Relaxed structures: InSe

In InSe, one Se atom in 16 was replaced by Sc or Rh. All runs used one cell of 32 atoms, in which the atoms and the lattice relaxed.

Sc substituting for Se in InSe (P63/mmc), 1 in 16, spin-polarized, relaxed in r2SCAN+rVV10:
{"group": "P3m1", "cell": {"a": 8.017, "c": 16.588}, "sites": [["In", "1a", 0, 0, 0.1532], ["In", "1a", 0, 0, 0.3197], ["In", "1c", "2/3", "1/3", 0.6654], ["In", "1c", "2/3", "1/3", 0.8324], ["In", "3d", 0, 0.5, 0.1732], ["In", "3d", 0.1436, 0.2871, 0.6629], ["In", "3d", 0.1643, 0.3286, 0.8315], ["In", "3d", 0.5048, 0.0097, 0.3433], ["Sc", "1a", 0, 0, 0.525], ["Se", "1a", 0, 0, 0.9148], ["Se", "1c", "2/3", "1/3", 0.0968], ["Se", "1c", "2/3", "1/3", 0.4247], ["Se", "3d", 0.0003, 0.5001, 0.909], ["Se", "3d", 0.0055, 0.5028, 0.5949], ["Se", "3d", 0.1569, 0.3137, 0.4152], ["Se", "3d", 0.1724, 0.3449, 0.0925]]}

Sc substituting for Se in InSe (P63/mmc), 1 in 16, spin-polarized, relaxed in rVV10:
{"group": "P3m1", "cell": {"a": 8.217, "c": 16.659}, "sites": [["In", "1a", 0, 0, 0.146], ["In", "1a", 0, 0, 0.316], ["In", "1c", "2/3", "1/3", 0.6653], ["In", "1c", "2/3", "1/3", 0.8346], ["In", "3d", 0.0005, 0.5002, 0.172], ["In", "3d", 0.1441, 0.2882, 0.6624], ["In", "3d", 0.1647, 0.3295, 0.8339], ["In", "3d", 0.5053, 0.0107, 0.345], ["Sc", "1a", 0, 0, 0.5209], ["Se", "1a", 0, 0, 0.9177], ["Se", "1c", "2/3", "1/3", 0.0954], ["Se", "1c", "2/3", "1/3", 0.4278], ["Se", "3d", 0.0052, 0.5026, 0.5939], ["Se", "3d", 0.1551, 0.3103, 0.4164], ["Se", "3d", 0.1738, 0.3477, 0.0896], ["Se", "3d", 0.5004, 0.0007, 0.9122]]}

Rh substituting for Se in InSe (P63/mmc), 1 in 16, spin-polarized, relaxed in r2SCAN+rVV10:
{"group": "P3m1", "cell": {"a": 8.059, "c": 16.17}, "sites": [["In", "1a", 0, 0, 0.1644], ["In", "1a", 0, 0, 0.3355], ["In", "1c", "2/3", "1/3", 0.6625], ["In", "1c", "2/3", "1/3", 0.8329], ["In", "3d", 0.0016, 0.5008, 0.1745], ["In", "3d", 0.0019, 0.5009, 0.3478], ["In", "3d", 0.1399, 0.2799, 0.6493], ["In", "3d", 0.162, 0.324, 0.8234], ["Rh", "1a", 0, 0, 0.5433], ["Se", "1a", 0, 0, 0.9105], ["Se", "1c", "2/3", "1/3", 0.0974], ["Se", "1c", "2/3", "1/3", 0.4214], ["Se", "3d", 0.0039, 0.5019, 0.595], ["Se", "3d", 0.0071, 0.5036, 0.9024], ["Se", "3d", 0.1596, 0.3191, 0.4246], ["Se", "3d", 0.1693, 0.3386, 0.0938]]}

Rh substituting for Se in InSe (P63/mmc), 1 in 16, spin-polarized, relaxed in rVV10:
{"group": "P3m1", "cell": {"a": 8.245, "c": 16.288}, "sites": [["In", "1a", 0, 0, 0.1608], ["In", "1a", 0, 0, 0.3337], ["In", "1c", "2/3", "1/3", 0.6628], ["In", "1c", "2/3", "1/3", 0.8353], ["In", "3d", 0.001, 0.5005, 0.172], ["In", "3d", 0.0023, 0.5011, 0.3476], ["In", "3d", 0.141, 0.282, 0.65], ["In", "3d", 0.1625, 0.325, 0.8262], ["Rh", "1a", 0, 0, 0.5436], ["Se", "1a", 0, 0, 0.9134], ["Se", "1c", "2/3", "1/3", 0.0936], ["Se", "1c", "2/3", "1/3", 0.4214], ["Se", "3d", 0.0034, 0.5017, 0.5942], ["Se", "3d", 0.0063, 0.5032, 0.9061], ["Se", "3d", 0.1585, 0.3171, 0.4251], ["Se", "3d", 0.1694, 0.3388, 0.0906]]}
